Relaxed structures: Al4HfZrC5

One point defect at a time was put into Al4HfZrC5: Al vacancy (site 2 of 4); Al vacancy (site 3 of 4); Al vacancy (site 4 of 4). The perfect cell has 33 atoms. Its lattice was held, and the atoms relaxed.

A neutral Al vacancy (site 2 of 4) in Al4HfZrC5 (R3m), 33-atom cell, relaxed in PBE (VASP):
32
Lattice="0 5.7867 0 5.0115 2.8934 0 -1.6705 -0.9645 -13.6845" pbc="T T T"
C 0 1.929 -13.668
C 3.341 1.929 -13.666
C 1.671 4.822 -13.668
Hf 1.664 0.961 -12.346
Hf 0.007 3.854 -12.344
Hf 3.341 3.866 -12.344
C 0.01 0.006 -10.988
C 1.66 2.899 -10.988
C 3.341 5.775 -10.988
Al 3.34 1.929 -10.143
Al 0 1.928 -10.026
Al 1.67 4.823 -10.026
C 3.34 1.928 -8.243
C 0 1.928 -8.064
C 1.67 4.822 -8.064
Al -0.081 -0.047 -7.682
Al 1.75 2.847 -7.683
Al 3.341 5.879 -7.683
Al 0 1.929 -5.965
Al 1.67 4.823 -5.965
C 0.002 0.001 -5.577
C 1.669 2.895 -5.577
C 3.341 5.784 -5.577
Al -0.032 -0.019 -3.635
Al 1.704 2.875 -3.635
Al 3.342 5.825 -3.635
C 0.001 1.929 -2.739
C 3.341 1.929 -2.72
C 1.671 4.822 -2.739
Zr 1.665 0.962 -1.343
Zr 0.006 3.854 -1.343
Zr 3.341 3.865 -1.343

A neutral Al vacancy (site 3 of 4) in Al4HfZrC5 (R3m), 33-atom cell, relaxed in PBE (VASP):
32
Lattice="0 5.7867 0 5.0115 2.8934 0 -1.6705 -0.9645 -13.6845" pbc="T T T"
C 0 1.929 -13.647
C 3.341 1.929 -13.647
C 1.67 4.822 -13.648
Hf 1.664 0.968 -12.334
Hf 0.005 3.861 -12.334
Hf 3.341 3.851 -12.334
C -0.001 0 -10.961
C 1.67 2.893 -10.961
C 3.341 5.787 -10.978
Al -0.034 1.948 -10.055
Al 1.703 4.841 -10.056
Al 3.34 7.677 -10.055
C 0.002 1.927 -8.114
C 3.341 1.931 -8.114
C 1.668 4.821 -8.115
Al 0 0 -7.726
Al 1.67 2.893 -7.726
Al -0.079 1.975 -6.008
Al 1.751 4.869 -6.009
Al 3.341 7.624 -6.008
C 0 0 -5.627
C 1.671 2.894 -5.627
C 3.342 5.787 -5.451
Al 0 0 -3.664
Al 1.67 2.894 -3.664
Al 3.342 5.787 -3.548
C 0.01 1.923 -2.712
C 3.341 1.94 -2.712
C 1.661 4.817 -2.712
Zr 1.665 0.968 -1.333
Zr 0.006 3.861 -1.331
Zr 3.341 3.851 -1.333

A neutral Al vacancy (site 4 of 4) in Al4HfZrC5 (R3m), 33-atom cell, relaxed in PBE (VASP):
32
Lattice="0 5.7867 0 5.0115 2.8934 0 -1.6705 -0.9645 -13.6845" pbc="T T T"
C -0.001 1.929 -13.675
C 3.341 1.929 -13.652
C 1.67 4.821 -13.675
Hf 1.725 0.996 -12.243
Hf 3.341 3.796 -12.244
Hf -0.054 3.889 -12.244
C 0.097 0.056 -11.052
C 1.572 2.949 -11.05
C 3.341 5.674 -11.05
Al 0 1.929 -10.103
Al 1.67 4.822 -10.103
C 0 1.929 -8.134
C 1.671 4.823 -8.134
C 3.342 1.929 -7.968
Al -0.019 -0.011 -7.867
Al 1.69 2.883 -7.868
Al 3.341 5.809 -7.868
Al 0 1.929 -5.958
Al 1.671 4.822 -5.958
Al 3.342 1.929 -5.856
C 0.012 0.007 -5.573
C 1.659 2.9 -5.574
C 3.341 5.774 -5.574
Al 0.005 0.003 -3.603
Al 1.665 2.896 -3.608
Al 3.341 5.78 -3.608
C 0 1.926 -2.719
C 3.343 1.93 -2.727
C 1.668 4.823 -2.719
Zr 1.688 0.975 -1.287
Zr -0.002 3.84 -1.287
Zr 3.325 3.865 -1.287
